Computed properties of Sn3Ge3Si2 (Pmm2)

The starting structure is that of Ge (Fd-3m), with 1/4 of the Ge replaced by Si and 3/8 of the Ge replaced by Sn in one ordered arrangement.

Method
Structure relaxed by PBEsol in the program VASP. Relaxed separately: the machine-learned potential PET-OMAD-S.

Computing times, on virtual CPUs of a shared server
Method | k-points | One run
PBEsol (VASP) | 6×6×2 | 3.1 min on 1 CPU
r2SCAN (VASP) | 6×6×2 | 2.3 min on 4 CPUs
PBE0 (VASP) | 4×4×1 | 3.2 min on 1 CPU
PET-OMAD-S | n/a | under 1 s on 1 CPU
One run is the wall time to compute the 8-atom cell from scratch, at fixed geometry with those k-points, plus any analysis of its bands, orbitals and charges, which differs between methods.

Structure
The crystal is orthorhombic (Pmm2). Its primitive cell in POSCAR format:
Sn3Ge3Si2
1.0
4.223 0 0
0 4.1741 0
0 0 11.9296
Si Ge Sn
2 3 3
Direct
0 0 0.9899
0.5 0.5 0.7352
0 0.5 0.3963
0 0 0.5114
0.5 0 0.6251
0.5 0 0.1141
0.5 0.5 0.2667
0 0.5 0.8613

Properties
Method | Formation energy (eV/atom) | Volume per atom (Å³) | Bulk modulus (GPa) | Highest TO phonon at Γ (cm⁻¹)
PBEsol | 0.105 | 26.29 | 60 | 348
PET-OMAD-S | 0.093 | 26.19 | 56 | 347

It has no band gap in PBEsol.

Stability
At 0 K, PBEsol finds no imaginary vibration at the zone centre. In PBEsol it is unstable against its elements.